Relaxed structures: KSrCO3F

Biaxial strain was applied to KSrCO3F in the (11-20) plane. Positive strain is tensile. The atoms and the rest of the lattice relaxed, so that the only stress is the imposed one.

KSrCO3F (P-6m2), relaxed in PBE (VASP):
{"group": "P-6m2", "cell": {"a": 5.327, "c": 4.766}, "sites": [["C", "1b", 0, 0, 0.5], ["F", "1c", "1/3", "2/3", 0], ["K", "1e", "2/3", "1/3", 0], ["O", "3k", 0.2825, 0.1412, 0.5], ["Sr", "1d", "1/3", "2/3", 0.5]]}

KSrCO3F (P-6m2), +1% biaxial strain in the (11-20) plane, relaxed in PBE (VASP):
{"group": "Amm2", "cell": {"a": 4.814, "b": 5.292, "c": 9.319}, "sites": [["C", "2b", 0.5, 0, 0.9989], ["F", "2a", 0, 0, 0.671], ["K", "2a", 0, 0, 0.3329], ["O", "2b", 0.5, 0, 0.1389], ["O", "4e", 0.5, 0.2133, 0.9291], ["Sr", "2b", 0.5, 0, 0.6668]]}

KSrCO3F (P-6m2), +2% biaxial strain in the (11-20) plane, relaxed in PBE (VASP):
{"group": "Amm2", "cell": {"a": 4.861, "b": 5.26, "c": 9.411}, "sites": [["C", "2b", 0.5, 0, 0.9978], ["F", "2a", 0, 0, 0.6747], ["K", "2a", 0, 0, 0.3327], ["O", "2b", 0.5, 0, 0.1367], ["O", "4e", 0.5, 0.2147, 0.9289], ["Sr", "2b", 0.5, 0, 0.667]]}

KSrCO3F (P-6m2), +3% biaxial strain in the (11-20) plane, relaxed in PBE (VASP):
{"group": "Amm2", "cell": {"a": 4.909, "b": 5.23, "c": 9.504}, "sites": [["C", "2b", 0.5, 0, 0.9968], ["F", "2a", 0, 0, 0.6775], ["K", "2a", 0, 0, 0.3329], ["O", "2b", 0.5, 0, 0.1346], ["O", "4e", 0.5, 0.2159, 0.9287], ["Sr", "2b", 0.5, 0, 0.6674]]}

KSrCO3F (P-6m2), +3% biaxial strain in the (11-20) plane, relaxed in PBEsol (Quantum ESPRESSO):
{"group": "Amm2", "cell": {"a": 4.818, "b": 5.133, "c": 9.319}, "sites": [["C", "2b", 0.5, 0, 0.9968], ["F", "2a", 0, 0, 0.6793], ["K", "2a", 0, 0, 0.3312], ["O", "2b", 0.5, 0, 0.1362], ["O", "4e", 0.5, 0.2183, 0.9279], ["Sr", "2b", 0.5, 0, 0.6674]]}

KSrCO3F (P-6m2), +3% biaxial strain in the (11-20) plane, other dimensions held, relaxed in PBE (VASP):
{"group": "Amm2", "cell": {"a": 4.909, "b": 5.327, "c": 9.504}, "sites": [["C", "2b", 0.5, 0, 0.9981], ["F", "2a", 0, 0, 0.6741], ["K", "2a", 0, 0, 0.3323], ["O", "2b", 0.5, 0, 0.1357], ["O", "4e", 0.5, 0.2122, 0.9298], ["Sr", "2b", 0.5, 0, 0.6669]]}
